Crystal record: Gd4NiGa (F-43m)

The starting structure is that of Tb4IrIn (F-43m), with Tb replaced by Gd, Ir replaced by Ni, and In replaced by Ga.

VASP relaxed the atoms and the lattice in PBE+U, with PBE PAW potentials (Ni_pv, Ga_d, Gd), a 520 eV cutoff, Gaussian smearing of 0.1 eV, U = 6 eV on Gd f and 4×4×4 k-points along the computed cell's own vectors. The spins are collinear and spin–orbit coupling is left out, so no moment has an orbital part. An atom's moment is the part within a sphere round it, so the atoms' moments needn't add up to the cell's.

Computing times, on virtual CPUs of a shared Intel Xeon server
Method | k-points | Work | Runs | Total CPU time
PBE+U (VASP) | 4×4×4 | 1 cell of 24 atoms, relaxed | 3 | 58 h
A total includes any relaxation, mostly from another method's geometry, and further runs for band edges, spin states, other properties or references, whose cells and meshes can differ.

The PBE+U formation energy is against the pure elements, each relaxed by the same method, and has no fitted corrections. In a test on known compounds, such values lay typically 0.05 eV per atom from measured enthalpies, and over 0.18 in one case of ten. It doesn't show whether the crystal is stable against other compounds.

The crystal is cubic (F-43m). Its 24-atom cell in fractional coordinates:
a, b, c = 9.549, 9.549, 9.549 Å; α, β, γ = 60°, 60°, 60°
Ni 0.1076 0.1076 0.6772
Ni 0.1076 0.1076 0.1076
Ni 0.6772 0.1076 0.1076
Ni 0.1076 0.6772 0.1076
Ga 0.6701 0.6701 0.9898
Ga 0.9898 0.6701 0.6701
Ga 0.6701 0.9898 0.6701
Ga 0.6701 0.6701 0.6701
Gd 0.8976 0.3071 0.8976
Gd 0.0548 0.0548 0.4452
Gd 0.0548 0.4452 0.4452
Gd 0.6864 0.3136 0.3136
Gd 0.0548 0.4452 0.0548
Gd 0.6864 0.6864 0.3136
Gd 0.8976 0.8976 0.3071
Gd 0.4452 0.4452 0.0548
Gd 0.8976 0.8976 0.8976
Gd 0.3136 0.6864 0.6864
Gd 0.3136 0.3136 0.6864
Gd 0.3136 0.6864 0.3136
Gd 0.6864 0.3136 0.6864
Gd 0.4452 0.0548 0.0548
Gd 0.3071 0.8976 0.8976
Gd 0.4452 0.0548 0.4452

Spin moments in μB, in the same order of atoms:
PBE+U: −0.11 −0.11 −0.11 −0.11 −0.03 −0.03 −0.03 −0.03 6.99 7.00 7.00 7.07 7.00 7.07 6.99 7.00 6.99 7.07 7.07 7.07 7.07 7.00 6.99 7.00

Property | Method and value
Net spin moment of the 24-atom cell | PBE+U gives 119.72 μB
Formation energy | PBE+U gives −0.305 eV/atom
Volume | PBE+U gives 25.66 Å³ per atom

In PBE+U the state given has parallel spins, and no gap or one of under 0.1 eV. Its spins started with sizes of 1.5 μB on Ni and 7 μB on Gd. The crystal was first relaxed from a start with the spin of Gd opposed to those of the 3d metals, and one other pattern of signs was then tried at that geometry. That ended with much the same moments as the first. An order that wasn't tried may lie lower. The relaxation kept the symmetry of the atoms and their starting spins. Any distortions of under 0.02 Å were then averaged out.